Crystal record: MgSn5S6 (C2/m)

This crystal was modelled from MgSn5Te6 (C2/m) by replacing Te by S.

Structure relaxed by HSE06 in the program VASP. Also run on that structure: r2SCAN+rVV10 (VASP). Relaxed separately: r2SCAN (VASP) and the machine-learned potential MACE-MPA-0.

Computing times, on virtual CPUs of a shared Intel Xeon server
Method | k-points | One run
HSE06 (VASP) | 3×3×3 | 12 min on 16 CPUs
r2SCAN (VASP) | 4×4×4 | 5 min on 2 CPUs
r2SCAN+rVV10 (VASP) | 4×4×4 | 5.7 min on 2 CPUs
MACE-MPA-0 | n/a | under 1 s on 1 CPU
One run is the wall time to compute the 12-atom cell from scratch, at fixed geometry with those k-points, plus any analysis of its bands, orbitals and charges, which differs between methods. Semilocal runs correct the energies, forces and stresses of HSE06 (VASP) for a coarse k-mesh, and a single run's time leaves them out.

A machine-learned potential finds that this structure, once disturbed, distorts and gains at least 6 meV per atom. The formation energy's elemental references include the S8 molecule. The HSE06 k-mesh is coarse, which can put its gap about 0.05 eV off.

data_MgSn5S6
_symmetry_space_group_name_H-M 'C2/m'
_symmetry_Int_Tables_number 12
_cell_length_a 7.103
_cell_length_b 12.041
_cell_length_c 7.077
_cell_angle_alpha 90
_cell_angle_beta 108.81
_cell_angle_gamma 90
loop_
_atom_site_label
_atom_site_fract_x
_atom_site_fract_y
_atom_site_fract_z
Mg1 0 0 0
Sn1 0 0.5 0.5
Sn2 0 0.3222 0
Sn3 0 0.1575 0.5
S1 0.2268 0 0.7366
S2 0.225 0.1529 0.2235

Mg has 6 S at 2.61 to 2.83 Å; Sn has 6 S at 2.69 to 3.22 Å.

At 0 K, MACE-MPA-0 finds it unstable, with imaginary vibration at the zone centre (down to 47i cm⁻¹).

Property | HSE06 | r2SCAN | MACE-MPA-0 | r2SCAN+rVV10
Band gap (eV) | 0.69 | 0.48 | n/a | 0.45
Formation energy (eV/atom) | −0.512 | −0.584 | −0.543 | n/a
Volume per atom (Å³) | 23.87 | 23.92 | 24.21 | n/a
Harmonic-mean electron mass (m_e) | n/a | 0.189 | n/a | n/a

PBEsol in the program VASP disagrees on the band gap, giving 0.02 eV.